Relaxed structures: In2PSb

The amount of C in In2PSb was varied, by putting it in place of one P atom in cells of 28 and 16 atoms. In each cell the atoms and the lattice relaxed.

C substituting for P in In2PSb (R3m), 14.3% C, relaxed in PBE (VASP):
{"group": "R3", "cell": {"a": 11.543, "c": 21.967}, "sites": [["C", "3a", 0, 0, 0.6605], ["In", "3a", 0, 0, 0.2932], ["In", "3a", 0, 0, 0.7616], ["In", "9b", 0.046, 0.2375, 0.4423], ["In", "9b", 0.0514, 0.238, 0.9603], ["In", "9b", 0.1424, 0.7176, 0.7778], ["In", "9b", 0.168, 0.7074, 0.2963], ["P", "9b", 0.0527, 0.2443, 0.3257], ["P", "9b", 0.1409, 0.7201, 0.6609], ["Sb", "3a", 0, 0, 0.163], ["Sb", "9b", 0.0431, 0.2279, 0.8289], ["Sb", "9b", 0.1435, 0.7131, 0.165]]}

C substituting for P in In2PSb (R3m), 25% C, relaxed in PBE (VASP):
{"group": "R3m", "cell": {"a": 8.599, "c": 22.021}, "sites": [["C", "3a", 0, 0, 0.8746], ["In", "3a", 0, 0, 0.5087], ["In", "3a", 0, 0, 0.9761], ["In", "9b", 0.0366, 0.5183, 0.5114], ["In", "9b", 0.1699, 0.3399, 0.3228], ["P", "9b", 0.0035, 0.5017, 0.8739], ["Sb", "3a", 0, 0, 0.378], ["Sb", "9b", 0.1721, 0.3442, 0.7128]]}
